Relaxed structures: HfAuGa

In HfAuGa, every Hf atom was replaced by Ti or Zr. Each began in the structure of HfAuGa, and the atoms and the lattice relaxed within its symmetry.

HfAuGa (F-43m), relaxed in r2SCAN-L (VASP):
{"group": "F-43m", "cell": {"a": 6.234}, "sites": [["Au", "4c", 0.25, 0.25, 0.25], ["Ga", "4b", 0, 0, 0.5], ["Hf", "4a", 0, 0, 0]]}

TiAuGa (F-43m), relaxed in r2SCAN-L (VASP):
{"group": "F-43m", "cell": {"a": 6.074}, "sites": [["Au", "4c", 0.25, 0.25, 0.25], ["Ga", "4b", 0, 0, 0.5], ["Ti", "4a", 0, 0, 0]]}

ZrAuGa (F-43m), relaxed in r2SCAN-L (VASP):
{"group": "F-43m", "cell": {"a": 6.281}, "sites": [["Au", "4c", 0.25, 0.25, 0.25], ["Ga", "4b", 0, 0, 0.5], ["Zr", "4a", 0, 0, 0]]}

TiAuGa (F-43m), held on the lattice of HfAuGa, relaxed in r2SCAN-L (VASP):
{"group": "F-43m", "cell": {"a": 6.234}, "sites": [["Au", "4c", 0.25, 0.25, 0.25], ["Ga", "4b", 0, 0, 0.5], ["Ti", "4a", 0, 0, 0]]}
